Relaxed structures: CdHgZn2Se4

One point defect at a time was put into CdHgZn2Se4: Se vacancy; Hg vacancy; Cd interstitial. The perfect cell has 32 atoms. Its lattice was held, and the atoms relaxed.

CdHgZn2Se4 (P-42m), relaxed in PBEsol (Quantum ESPRESSO):
{"group": "P-42m", "cell": {"a": 5.835, "c": 5.934}, "sites": [["Cd", "1a", 0, 0, 0], ["Hg", "1d", 0.5, 0.5, 0], ["Se", "4n", 0.2485, 0.2485, 0.7247], ["Zn", "2f", 0, 0.5, 0.5]]}

A neutral Se vacancy in CdHgZn2Se4 (P-42m), 32-atom cell, relaxed in PBEsol (Quantum ESPRESSO):
31
Lattice="5.8348 5.8348 5.934 -5.8348 5.8348 -5.934 -5.8348 5.8348 5.934" pbc="T T T"
Zn -3.016 5.867 -2.882
Zn -5.802 8.654 -2.882
Se -4.186 7.483 -1.474
Hg -2.189 9.481 -0.648
Cd -5.755 5.915 -0.034
Cd -0.268 11.402 -0.048
Hg -2.828 2.917 0.055
Cd -0.161 5.865 0.127
Hg -8.752 8.841 0.055
Cd -5.805 11.508 0.127
Se 1.412 4.337 1.631
Se -1.634 7.418 1.585
Se -4.251 10.035 1.585
Se -7.333 13.082 1.631
Se 1.377 10.212 1.691
Se -1.458 13.047 1.691
Zn 2.578 6.115 2.739
Zn -5.555 14.247 2.739
Zn -2.903 5.885 2.999
Zn -0.094 8.674 2.978
Zn -5.785 8.767 2.999
Zn -2.996 11.576 2.978
Se -1.444 4.371 4.306
Se -7.298 10.226 4.306
Se -4.527 7.142 4.395
Se 1.373 7.299 4.422
Se -1.434 10.236 4.353
Se -4.371 13.042 4.422
Hg -2.957 8.713 5.858
Se 1.435 10.224 7.601
Se -1.445 13.104 7.601

A neutral Hg vacancy in CdHgZn2Se4 (P-42m), 32-atom cell, relaxed in PBEsol (Quantum ESPRESSO):
{"group": "I-42m", "cell": {"a": 11.67, "c": 11.868}, "sites": [["Cd", "8i", 0.2396, 0.2396, 0.0048], ["Hg", "2b", 0, 0, 0.5], ["Hg", "4c", 0, 0.5, 0], ["Se", "8i", 0.1099, 0.1099, 0.1305], ["Se", "8i", 0.129, 0.129, 0.634], ["Se", "16j", 0.1252, 0.3718, 0.8616], ["Zn", "16j", 0.0052, 0.2441, 0.2485]]}

A neutral Cd interstitial in CdHgZn2Se4 (P-42m), 32-atom cell, relaxed in PBEsol (Quantum ESPRESSO):
33
Lattice="5.8348 5.8348 5.934 -5.8348 5.8348 -5.934 -5.8348 5.8348 5.934" pbc="T T T"
Se -4.315 4.375 -4.323
Se -4.335 7.324 -1.645
Hg -2.901 2.917 0
Cd -5.745 5.846 -0.006
Hg -8.658 8.752 0
Hg -2.846 8.751 -0.001
Cd -11.58 11.654 0.004
Cd -5.746 11.658 0.006
Se -4.305 4.382 1.624
Se -7.147 7.331 1.637
Se -1.334 7.3 1.604
Se -4.335 10.18 1.645
Se -7.193 13.158 1.589
Se 1.703 4.535 1.754
Se -1.519 12.965 1.765
Zn -8.772 11.797 2.85
Zn 0.092 2.917 2.91
Zn -2.692 5.723 2.867
Zn -5.744 8.754 3.024
Zn 0.089 8.756 2.969
Zn -5.747 14.583 2.965
Zn -2.939 11.541 3.085
Se -4.132 7.135 4.18
Se -7.353 10.374 4.169
Se -1.313 4.339 4.296
Se 1.53 7.288 4.31
Se -1.358 10.181 4.345
Se -4.316 13.129 4.323
Hg -5.768 8.752 5.935
Cd -2.83 8.752 5.934
Cd -5.745 11.686 5.931
Zn -2.691 11.782 9.001
Se -1.334 10.204 10.265
